Relaxed structures: CuInSTe

In CuInSTe, one Cu atom in 7 was replaced by Ni, Cd or Pt. All runs used one cell of 28 atoms, in which the atoms and the lattice relaxed.

Ni substituting for Cu in CuInSTe (R3m), 1 in 7, relaxed in r2SCAN (VASP):
{"group": "R3", "cell": {"a": 11.058, "c": 20.409}, "sites": [["Cu", "9b", 0.0512, 0.2402, 0.6688], ["Cu", "9b", 0.1435, 0.7155, 0.0022], ["In", "3a", 0, 0, 0.4982], ["In", "9b", 0.0457, 0.2351, 0.1647], ["In", "9b", 0.1419, 0.7151, 0.4993], ["Ni", "3a", 0, 0, 0.0056], ["S", "3a", 0, 0, 0.1111], ["S", "9b", 0.0482, 0.2379, 0.7825], ["S", "9b", 0.1453, 0.7167, 0.1154], ["Te", "3a", 0, 0, 0.633], ["Te", "9b", 0.0493, 0.24, 0.2997], ["Te", "9b", 0.1479, 0.7113, 0.6349]]}

Ni substituting for Cu in CuInSTe (R3m), 1 in 7, relaxed in PBEsol (VASP):
{"group": "R3", "cell": {"a": 10.976, "c": 20.327}, "sites": [["Cu", "9b", 0.0493, 0.8103, 0.6641], ["Cu", "9b", 0.1445, 0.427, 0.9971], ["In", "3a", 0, 0, 0.502], ["In", "9b", 0.0485, 0.8084, 0.1675], ["In", "9b", 0.1444, 0.4321, 0.5019], ["Ni", "3a", 0, 0, 0.995], ["S", "3a", 0, 0, 0.8901], ["S", "9b", 0.0501, 0.8118, 0.5522], ["S", "9b", 0.1437, 0.4287, 0.885], ["Te", "3a", 0, 0, 0.3665], ["Te", "9b", 0.0451, 0.8144, 0.0314], ["Te", "9b", 0.1426, 0.4264, 0.3662]]}

Cd substituting for Cu in CuInSTe (R3m), 1 in 7, relaxed in r2SCAN (VASP):
{"group": "R3", "cell": {"a": 11.297, "c": 20.318}, "sites": [["Cd", "3a", 0, 0, 0.0071], ["Cu", "9b", 0.044, 0.8123, 0.6636], ["Cu", "9b", 0.1409, 0.4337, 0.9964], ["In", "3a", 0, 0, 0.5012], ["In", "9b", 0.0482, 0.8081, 0.1725], ["In", "9b", 0.1402, 0.4248, 0.5], ["S", "3a", 0, 0, 0.8756], ["S", "9b", 0.049, 0.812, 0.5501], ["S", "9b", 0.1426, 0.4279, 0.883], ["Te", "3a", 0, 0, 0.3653], ["Te", "9b", 0.0528, 0.7925, 0.0365], ["Te", "9b", 0.141, 0.4298, 0.3648]]}

Cd substituting for Cu in CuInSTe (R3m), 1 in 7, relaxed in PBEsol (VASP):
{"group": "R3", "cell": {"a": 11.211, "c": 20.202}, "sites": [["Cd", "3a", 0, 0, 0.0067], ["Cu", "9b", 0.0443, 0.8121, 0.6634], ["Cu", "9b", 0.1406, 0.4337, 0.9961], ["In", "3a", 0, 0, 0.5013], ["In", "9b", 0.0483, 0.8081, 0.1725], ["In", "9b", 0.14, 0.4247, 0.5003], ["S", "3a", 0, 0, 0.8761], ["S", "9b", 0.0492, 0.8123, 0.551], ["S", "9b", 0.1424, 0.4277, 0.8837], ["Te", "3a", 0, 0, 0.3646], ["Te", "9b", 0.0533, 0.7922, 0.0357], ["Te", "9b", 0.1414, 0.43, 0.3643]]}

Pt substituting for Cu in CuInSTe (R3m), 1 in 7, relaxed in r2SCAN (VASP):
{"group": "R3", "cell": {"a": 11.116, "c": 20.504}, "sites": [["Cu", "9b", 0.049, 0.2374, 0.67], ["Cu", "9b", 0.145, 0.7138, 0.0019], ["In", "3a", 0, 0, 0.4976], ["In", "9b", 0.0462, 0.2372, 0.1658], ["In", "9b", 0.1409, 0.716, 0.4977], ["Pt", "3a", 0, 0, 0.0022], ["S", "3a", 0, 0, 0.1176], ["S", "9b", 0.049, 0.2379, 0.7832], ["S", "9b", 0.1474, 0.7187, 0.1148], ["Te", "3a", 0, 0, 0.6327], ["Te", "9b", 0.0481, 0.2409, 0.3005], ["Te", "9b", 0.1387, 0.7138, 0.6328]]}

Pt substituting for Cu in CuInSTe (R3m), 1 in 7, relaxed in PBEsol (VASP):
{"group": "R3", "cell": {"a": 11.032, "c": 20.427}, "sites": [["Cu", "9b", 0.049, 0.2372, 0.6707], ["Cu", "9b", 0.1454, 0.7132, 0.0026], ["In", "3a", 0, 0, 0.4975], ["In", "9b", 0.0461, 0.237, 0.1659], ["In", "9b", 0.1409, 0.7163, 0.4974], ["Pt", "3a", 0, 0, 0.0021], ["S", "3a", 0, 0, 0.1162], ["S", "9b", 0.0492, 0.238, 0.7823], ["S", "9b", 0.1473, 0.7187, 0.1139], ["Te", "3a", 0, 0, 0.6333], ["Te", "9b", 0.0479, 0.2412, 0.3011], ["Te", "9b", 0.1377, 0.7136, 0.6332]]}
